Relaxed structures: ZrAgZn2

Films of ZrAgZn2 with (110) faces were cut to different thicknesses. Each has the bulk's composition, and bare surfaces. The in-plane lattice was held at the bulk's, and all atoms relaxed.

ZrAgZn2 (Fm-3m), relaxed in r2SCAN+SOC:
{"group": "Fm-3m", "cell": {"a": 6.425}, "sites": [["Ag", "4b", 0, 0, 0.5], ["Zn", "8c", 0.25, 0.25, 0.25], ["Zr", "4a", 0, 0, 0]]}

The (110) surface of ZrAgZn2 (Fm-3m), 4.5 Å film, relaxed in r2SCAN:
8
Lattice="4.5442 0 0 0 6.4264 0 0 0 15.2542" pbc="T T F"
Zn 0 1.754 6.089
Zn 0 4.672 6.089
Ag 2.272 0 6.372
Zr 2.272 3.213 7.06
Zr 0 0 8.194
Ag 0 3.213 8.882
Zn 2.272 1.459 9.165
Zn 2.272 4.968 9.165

The (110) surface of ZrAgZn2 (Fm-3m), 4.5 Å film, relaxed in PBEsol:
8
Lattice="4.5079 0 0 0 6.3752 0 0 0 15.2542" pbc="T T F"
Zn 0 1.739 6.097
Zn 0 4.636 6.097
Ag 2.254 0 6.411
Zr 2.254 3.188 7.06
Zr 0 0 8.194
Ag 0 3.188 8.843
Zn 2.254 1.449 9.157
Zn 2.254 4.926 9.157

The (110) surface of ZrAgZn2 (Fm-3m), 4.5 Å film, relaxed in r2SCAN+SOC:
8
Lattice="4.5434 0 0 0 6.4253 0 0 0 15.2542" pbc="T T F"
Zn 0 1.753 6.089
Zn 0 4.673 6.089
Ag 2.272 0 6.376
Zr 2.272 3.213 7.058
Zr 0 0 8.196
Ag 0 3.213 8.878
Zn 2.272 1.46 9.165
Zn 2.272 4.965 9.165

The (110) surface of ZrAgZn2 (Fm-3m), 6.8 Å film, relaxed in r2SCAN:
12
Lattice="4.5442 0 0 0 6.4264 0 0 0 17.5084" pbc="T T F"
Zn 0 1.522 6.306
Zn 0 4.905 6.306
Zr 2.272 3.213 6.518
Ag 2.272 0 6.644
Zr 0 0 8.754
Zn 2.272 1.665 8.754
Ag 0 3.213 8.754
Zn 2.272 4.761 8.754
Ag 2.272 0 10.865
Zr 2.272 3.213 10.991
Zn 0 1.522 11.202
Zn 0 4.905 11.202

The (110) surface of ZrAgZn2 (Fm-3m), 6.8 Å film, relaxed in PBEsol:
12
Lattice="4.5079 0 0 0 6.3752 0 0 0 17.5084" pbc="T T F"
Zn 0 1.516 6.325
Zn 0 4.859 6.325
Zr 2.254 3.188 6.541
Ag 2.254 0 6.662
Zr 0 0 8.754
Zn 2.254 1.65 8.754
Ag 0 3.188 8.754
Zn 2.254 4.725 8.754
Ag 2.254 0 10.846
Zr 2.254 3.188 10.968
Zn 0 1.516 11.183
Zn 0 4.859 11.183

The (110) surface of ZrAgZn2 (Fm-3m), 6.8 Å film, relaxed in r2SCAN+SOC:
12
Lattice="4.5434 0 0 0 6.4253 0 0 0 17.5084" pbc="T T F"
Zn 0 1.52 6.305
Zn 0 4.905 6.305
Zr 2.272 3.213 6.517
Ag 2.272 0 6.646
Zr 0 0 8.754
Zn 2.272 1.666 8.754
Ag 0 3.213 8.754
Zn 2.272 4.759 8.754
Ag 2.272 0 10.863
Zr 2.272 3.213 10.991
Zn 0 1.52 11.203
Zn 0 4.905 11.203

The (110) surface of ZrAgZn2 (Fm-3m), 9.0 Å film, relaxed in r2SCAN:
16
Lattice="4.5442 0 0 0 6.4264 0 0 0 19.7625" pbc="T T F"
Zn 0 1.641 6.079
Zn 0 4.785 6.079
Ag 2.272 0 6.485
Zr 2.272 3.213 6.713
Zr 0 0 8.336
Ag 0 3.213 8.731
Zn 2.272 1.646 8.975
Zn 2.272 4.781 8.975
Zn 0 1.567 10.787
Zn 0 4.859 10.787
Ag 2.272 0 11.031
Zr 2.272 3.213 11.426
Zr 0 0 13.05
Ag 0 3.213 13.277
Zn 2.272 1.572 13.684
Zn 2.272 4.854 13.684

The (110) surface of ZrAgZn2 (Fm-3m), 9.0 Å film, relaxed in PBEsol:
16
Lattice="4.5079 0 0 0 6.3752 0 0 0 19.7625" pbc="T T F"
Zn 0 1.623 6.12
Zn 0 4.752 6.12
Ag 2.254 0 6.552
Zr 2.254 3.188 6.732
Zr 0 0 8.373
Ag 0 3.188 8.731
Zn 2.254 1.631 8.975
Zn 2.254 4.744 8.975
Zn 0 1.556 10.788
Zn 0 4.819 10.788
Ag 2.254 0 11.032
Zr 2.254 3.188 11.39
Zr 0 0 13.031
Ag 0 3.188 13.211
Zn 2.254 1.564 13.643
Zn 2.254 4.811 13.643

The (110) surface of ZrAgZn2 (Fm-3m), 9.0 Å film, relaxed in r2SCAN+SOC:
16
Lattice="4.5434 0 0 0 6.4253 0 0 0 19.7625" pbc="T T F"
Zn 0 1.639 6.08
Zn 0 4.786 6.08
Ag 2.272 0 6.489
Zr 2.272 3.213 6.711
Zr 0 0 8.34
Ag 0 3.213 8.733
Zn 2.272 1.646 8.974
Zn 2.272 4.779 8.974
Zn 0 1.566 10.788
Zn 0 4.859 10.788
Ag 2.272 0 11.03
Zr 2.272 3.213 11.423
Zr 0 0 13.051
Ag 0 3.213 13.273
Zn 2.272 1.574 13.683
Zn 2.272 4.852 13.683

The (110) surface of ZrAgZn2 (Fm-3m), 11.3 Å film, relaxed in r2SCAN:
20
Lattice="4.5442 0 0 0 6.4264 0 0 0 22.0167" pbc="T T F"
Zn 0 1.577 6.191
Zn 0 4.849 6.191
Ag 2.272 0 6.549
Zr 2.272 3.213 6.595
Zr 0 0 8.55
Zn 2.272 1.599 8.795
Ag 0 3.213 8.82
Zn 2.272 4.827 8.795
Ag 2.272 0 11.008
Zn 0 1.504 11.008
Zr 2.272 3.213 11.008
Zn 0 4.922 11.008
Zn 2.272 1.599 13.221
Ag 0 3.213 13.197
Zn 2.272 4.827 13.221
Zr 0 0 13.467
Zr 2.272 3.213 15.422
Ag 2.272 0 15.468
Zn 0 1.577 15.826
Zn 0 4.849 15.826

The (110) surface of ZrAgZn2 (Fm-3m), 11.3 Å film, relaxed in PBEsol:
20
Lattice="4.5079 0 0 0 6.3752 0 0 0 22.0167" pbc="T T F"
Zn 0 1.568 6.232
Zn 0 4.807 6.232
Ag 2.254 0 6.6
Zr 2.254 3.188 6.628
Zr 0 0 8.577
Zn 2.254 1.589 8.814
Ag 0 3.188 8.827
Zn 2.254 4.786 8.814
Ag 2.254 0 11.008
Zn 0 1.5 11.008
Zr 2.254 3.188 11.008
Zn 0 4.875 11.008
Zn 2.254 1.589 13.203
Ag 0 3.188 13.189
Zn 2.254 4.786 13.203
Zr 0 0 13.44
Ag 2.254 0 15.417
Zr 2.254 3.188 15.388
Zn 0 1.568 15.784
Zn 0 4.807 15.784

The (110) surface of ZrAgZn2 (Fm-3m), 11.3 Å film, relaxed in r2SCAN+SOC:
20
Lattice="4.5434 0 0 0 6.4253 0 0 0 22.0167" pbc="T T F"
Zn 0 1.576 6.188
Zn 0 4.85 6.188
Ag 2.272 0 6.55
Zr 2.272 3.213 6.596
Zr 0 0 8.549
Zn 2.272 1.599 8.796
Ag 0 3.213 8.821
Zn 2.272 4.826 8.796
Ag 2.272 0 11.008
Zn 0 1.503 11.008
Zr 2.272 3.213 11.008
Zn 0 4.922 11.008
Zn 2.272 1.599 13.221
Ag 0 3.213 13.195
Zn 2.272 4.826 13.221
Zr 0 0 13.467
Zr 2.272 3.213 15.421
Ag 2.272 0 15.466
Zn 0 1.576 15.828
Zn 0 4.85 15.828
